Relaxed structures: Hf4SnS4Se6

A uniaxial stress strained Hf4SnS4Se6 along [1-100]. Positive strain is tensile. The atoms and the rest of the lattice relaxed, so that the only stress is the imposed one.

Hf4SnS4Se6 (P3m1), relaxed in r2SCAN+rVV10 (VASP):
{"group": "P3m1", "cell": {"a": 3.714, "c": 30.484}, "sites": [["Hf", "1a", 0, 0, 0.4059], ["Hf", "1a", 0, 0, 0.6033], ["Hf", "1a", 0, 0, 0.7928], ["Hf", "1a", 0, 0, 0.9992], ["S", "1b", "1/3", "2/3", 0.0442], ["S", "1b", "1/3", "2/3", 0.6491], ["S", "1c", "2/3", "1/3", 0.5576], ["S", "1c", "2/3", "1/3", 0.7479], ["Se", "1b", "1/3", "2/3", 0.2518], ["Se", "1b", "1/3", "2/3", 0.4574], ["Se", "1b", "1/3", "2/3", 0.8451], ["Se", "1c", "2/3", "1/3", 0.1459], ["Se", "1c", "2/3", "1/3", 0.3543], ["Se", "1c", "2/3", "1/3", 0.9469], ["Sn", "1a", 0, 0, 0.1988]]}

Hf4SnS4Se6 (P3m1), relaxed in rev-vdW-DF2 (VASP):
{"group": "P3m1", "cell": {"a": 3.709, "c": 30.252}, "sites": [["Hf", "1a", 0, 0, 0.4059], ["Hf", "1a", 0, 0, 0.6033], ["Hf", "1a", 0, 0, 0.7927], ["Hf", "1a", 0, 0, 0.9991], ["S", "1b", "1/3", "2/3", 0.0448], ["S", "1b", "1/3", "2/3", 0.6499], ["S", "1c", "2/3", "1/3", 0.5567], ["S", "1c", "2/3", "1/3", 0.747], ["Se", "1b", "1/3", "2/3", 0.2535], ["Se", "1b", "1/3", "2/3", 0.4585], ["Se", "1b", "1/3", "2/3", 0.8461], ["Se", "1c", "2/3", "1/3", 0.1446], ["Se", "1c", "2/3", "1/3", 0.3532], ["Se", "1c", "2/3", "1/3", 0.9456], ["Sn", "1a", 0, 0, 0.199]]}

Hf4SnS4Se6 (P3m1), +1% uniaxial strain along [1-100], relaxed in r2SCAN+rVV10 (VASP):
{"group": "Cm", "cell": {"a": 6.497, "b": 3.707, "c": 30.415, "beta": 90.17}, "sites": [["Hf", "2a", 0.0003, 0, 0.2072], ["Hf", "2a", 0.4998, 0.5, 0.5942], ["Hf", "2a", 0.4999, 0.5, 0.0008], ["Hf", "2a", 0.5, 0.5, 0.3967], ["S", "2a", 0.1667, 0.5, 0.351], ["S", "2a", 0.1669, 0.5, 0.9559], ["S", "2a", 0.3333, 0, 0.4423], ["S", "2a", 0.3333, 0, 0.252], ["Se", "2a", 0.1665, 0.5, 0.7483], ["Se", "2a", 0.1667, 0.5, 0.5427], ["Se", "2a", 0.1668, 0.5, 0.155], ["Se", "2a", 0.333, 0, 0.6456], ["Se", "2a", 0.3334, 0, 0.0529], ["Se", "2a", 0.3335, 0, 0.8541], ["Sn", "2a", 0.5, 0.5, 0.8012]]}

Hf4SnS4Se6 (P3m1), +1% uniaxial strain along [1-100], relaxed in rev-vdW-DF2 (VASP):
{"group": "Cm", "cell": {"a": 6.489, "b": 3.702, "c": 30.184, "beta": 90.18}, "sites": [["Hf", "2a", 0.0004, 0, 0.2073], ["Hf", "2a", 0.4997, 0.5, 0.001], ["Hf", "2a", 0.4999, 0.5, 0.5941], ["Hf", "2a", 0.5, 0.5, 0.3967], ["S", "2a", 0.1667, 0.5, 0.3502], ["S", "2a", 0.1668, 0.5, 0.9553], ["S", "2a", 0.3333, 0, 0.4431], ["S", "2a", 0.3333, 0, 0.2528], ["Se", "2a", 0.1668, 0.5, 0.7466], ["Se", "2a", 0.1668, 0.5, 0.5416], ["Se", "2a", 0.1668, 0.5, 0.1539], ["Se", "2a", 0.3331, 0, 0.6467], ["Se", "2a", 0.3332, 0, 0.0543], ["Se", "2a", 0.3333, 0, 0.8554], ["Sn", "2a", 0, 0, 0.801]]}

Hf4SnS4Se6 (P3m1), +2% uniaxial strain along [1-100], relaxed in r2SCAN+rVV10 (VASP):
{"group": "Cm", "cell": {"a": 6.561, "b": 3.7, "c": 30.346, "beta": 90.32}, "sites": [["Hf", "2a", 0.0006, 0, 0.2071], ["Hf", "2a", 0.4995, 0.5, 0.5942], ["Hf", "2a", 0.4999, 0.5, 0.3967], ["Hf", "2a", 0.5, 0.5, 0.0008], ["S", "2a", 0.1667, 0.5, 0.3512], ["S", "2a", 0.1673, 0.5, 0.9561], ["S", "2a", 0.3332, 0, 0.4422], ["S", "2a", 0.3333, 0, 0.2518], ["Se", "2a", 0.1664, 0.5, 0.7483], ["Se", "2a", 0.1666, 0.5, 0.5429], ["Se", "2a", 0.1671, 0.5, 0.1551], ["Se", "2a", 0.3325, 0, 0.6456], ["Se", "2a", 0.3335, 0, 0.8541], ["Se", "2a", 0.3335, 0, 0.0528], ["Sn", "2a", 0.4999, 0.5, 0.8012]]}

Hf4SnS4Se6 (P3m1), +2% uniaxial strain along [1-100], relaxed in rev-vdW-DF2 (VASP):
{"group": "Cm", "cell": {"a": 6.553, "b": 3.696, "c": 30.126, "beta": 90.34}, "sites": [["Hf", "2a", 0.0008, 0, 0.2072], ["Hf", "2a", 0.4996, 0.5, 0.0009], ["Hf", "2a", 0.4997, 0.5, 0.5941], ["Hf", "2a", 0.4999, 0.5, 0.3967], ["S", "2a", 0.1668, 0.5, 0.3504], ["S", "2a", 0.1671, 0.5, 0.9555], ["S", "2a", 0.3332, 0, 0.2526], ["S", "2a", 0.3332, 0, 0.443], ["Se", "2a", 0.1668, 0.5, 0.7467], ["Se", "2a", 0.1668, 0.5, 0.5418], ["Se", "2a", 0.167, 0.5, 0.154], ["Se", "2a", 0.3327, 0, 0.6466], ["Se", "2a", 0.3332, 0, 0.8554], ["Se", "2a", 0.3333, 0, 0.0542], ["Sn", "2a", 0.5, 0.5, 0.801]]}

Hf4SnS4Se6 (P3m1), +3% uniaxial strain along [1-100], relaxed in r2SCAN+rVV10 (VASP):
{"group": "Cm", "cell": {"a": 6.625, "b": 3.694, "c": 30.273, "beta": 90.43}, "sites": [["Hf", "2a", 0.0003, 0, 0.0007], ["Hf", "2a", 0.0009, 0, 0.2072], ["Hf", "2a", 0.4991, 0.5, 0.5942], ["Hf", "2a", 0.4997, 0.5, 0.3967], ["S", "2a", 0.1666, 0.5, 0.3513], ["S", "2a", 0.168, 0.5, 0.9562], ["S", "2a", 0.3329, 0, 0.442], ["S", "2a", 0.3332, 0, 0.2517], ["Se", "2a", 0.1662, 0.5, 0.7484], ["Se", "2a", 0.1665, 0.5, 0.543], ["Se", "2a", 0.1674, 0.5, 0.1552], ["Se", "2a", 0.3318, 0, 0.6455], ["Se", "2a", 0.3336, 0, 0.8541], ["Se", "2a", 0.3338, 0, 0.0527], ["Sn", "2a", 0.4999, 0.5, 0.8012]]}

Hf4SnS4Se6 (P3m1), +3% uniaxial strain along [1-100], relaxed in rev-vdW-DF2 (VASP):
{"group": "Cm", "cell": {"a": 6.617, "b": 3.69, "c": 30.054, "beta": 90.48}, "sites": [["Hf", "2a", 0.0011, 0, 0.2073], ["Hf", "2a", 0.4993, 0.5, 0.5941], ["Hf", "2a", 0.4997, 0.5, 0.3966], ["Hf", "2a", 0.4998, 0.5, 0.0009], ["S", "2a", 0.1667, 0.5, 0.3505], ["S", "2a", 0.1678, 0.5, 0.9556], ["S", "2a", 0.333, 0, 0.4428], ["S", "2a", 0.333, 0, 0.2525], ["Se", "2a", 0.1667, 0.5, 0.5419], ["Se", "2a", 0.1668, 0.5, 0.7467], ["Se", "2a", 0.1671, 0.5, 0.1541], ["Se", "2a", 0.3321, 0, 0.6465], ["Se", "2a", 0.3333, 0, 0.8554], ["Se", "2a", 0.3336, 0, 0.0541], ["Sn", "2a", 0, 0, 0.8011]]}

Hf4SnS4Se6 (P3m1), +3% uniaxial strain along [1-100], other dimensions held, relaxed in r2SCAN+rVV10 (VASP):
{"group": "Cm", "cell": {"a": 6.625, "b": 3.714, "c": 30.484, "beta": 90.0}, "sites": [["Hf", "2a", 0.0008, 0, 0.2071], ["Hf", "2a", 0.0019, 0, 0.0005], ["Hf", "2a", 0.4984, 0.5, 0.5944], ["Hf", "2a", 0.4995, 0.5, 0.3968], ["S", "2a", 0.1676, 0.5, 0.3519], ["S", "2a", 0.1707, 0.5, 0.9564], ["S", "2a", 0.3315, 0, 0.4417], ["S", "2a", 0.332, 0, 0.2512], ["Se", "2a", 0.1669, 0.5, 0.7487], ["Se", "2a", 0.1671, 0.5, 0.5436], ["Se", "2a", 0.1687, 0.5, 0.1555], ["Se", "2a", 0.3298, 0, 0.6453], ["Se", "2a", 0.3318, 0, 0.8535], ["Se", "2a", 0.334, 0, 0.0521], ["Sn", "2a", 0.4993, 0.5, 0.8011]]}

Hf4SnS4Se6 (P3m1), +3% uniaxial strain along [1-100], other dimensions held, relaxed in rev-vdW-DF2 (VASP):
{"group": "Cm", "cell": {"a": 6.617, "b": 3.709, "c": 30.257, "beta": 90.0}, "sites": [["Hf", "2a", 0.0006, 0, 0.2073], ["Hf", "2a", 0.0011, 0, 0.001], ["Hf", "2a", 0.4988, 0.5, 0.5941], ["Hf", "2a", 0.4996, 0.5, 0.3967], ["S", "2a", 0.1679, 0.5, 0.351], ["S", "2a", 0.1703, 0.5, 0.9561], ["S", "2a", 0.3313, 0, 0.2521], ["S", "2a", 0.3314, 0, 0.4424], ["Se", "2a", 0.1677, 0.5, 0.5423], ["Se", "2a", 0.168, 0.5, 0.7471], ["Se", "2a", 0.1683, 0.5, 0.1545], ["Se", "2a", 0.3301, 0, 0.646], ["Se", "2a", 0.3318, 0, 0.8549], ["Se", "2a", 0.3333, 0, 0.0537], ["Sn", "2a", 0.4999, 0.5, 0.801]]}
